Relaxed structures: CsErSe4

Films of CsErSe4 with (100) faces were cut to different thicknesses. Each has the bulk's composition, and bare surfaces. Indices refer to the conventional cell of the ordered crystal (P4/nbm). The in-plane lattice was held at the bulk's, and all atoms relaxed.

The (100) surface of CsErSe4 (P4/nbm), 6.1 Å film, spin-polarized, not the ground state, relaxed in PBEsol:
12
Lattice="6.1337 0 0 0 8.9888 0 0 0 17.7667" pbc="T T F"
Se 4.132 2.906 6.406
Se 2.002 6.083 6.406
Cs 0 0 7.088
Er 0 4.494 7.639
Se 2.391 2.703 8.03
Se 3.742 6.286 8.03
Se 5.458 2.703 9.736
Se 0.676 6.286 9.736
Er 3.067 4.494 10.128
Cs 3.067 0 10.678
Se 1.065 2.906 11.361
Se 5.069 6.083 11.361
